Crystal record: TaCrN2 (Pmm2)

This crystal was built from NbWN2 (Pmm2; itself made from WN by substitution) by replacing W by Cr, then replacing Nb by Ta.

PBEsol: plane-wave DFT (Quantum ESPRESSO), gave the structure
PET-OMat-S: machine-learned potential, relaxed for itself
PBE: plane-wave DFT (VASP), relaxed for itself

Computing times, on virtual CPUs of a shared server
Method | k-points | One run
PBEsol (Quantum ESPRESSO) | 14×14×8 | 89 s on 4 CPUs
PBE (VASP) | 14×14×8 | not given
r2SCAN (GPAW) | 14×14×8 | not given
PET-OMat-S | n/a | under 1 s on 1 CPU
One run is the wall time to compute the 4-atom cell from scratch, at fixed geometry with those k-points, plus any analysis of its bands, orbitals and charges, which differs between methods.

The properties listed below are for a state with no moment on Cr. The Fermi velocity is from interpolated bands, which at times puts it 10 to 20% too low. The density of states is a broadened average over interpolated bands, and can be 20% or more from the value at the Fermi level itself.

The crystal is orthorhombic, Pmm2 (No. 25), with a = 2.749 Å, b = 2.812 Å, c = 4.826 Å. Its sites are N 1b (0, 1/2, 0.175), 1a (0, 0, 0.656); Ta 1c (1/2, 0, 0.997); Cr 1d (1/2, 1/2, 0.504).

Formation energy (eV/atom): PBEsol gives −0.957, PET-OMat-S gives −0.815, PBE gives −0.739
Volume per atom (Å³): PBEsol gives 9.32, PET-OMat-S gives 9.58, PBE gives 9.63
Bulk modulus (GPa): PET-OMat-S gives 282
Density of states at E_F (states/eV per atom): PBEsol gives 0.45, PBE gives 0.48
Mean Fermi velocity (10⁵ m/s): PBEsol gives 2.6, PBE gives 2.4

It has no band gap in PBEsol, and the states at the Fermi level are mainly Cr d.

At 0 K, PET-OMat-S finds no imaginary vibration in a supercell of 32 atoms.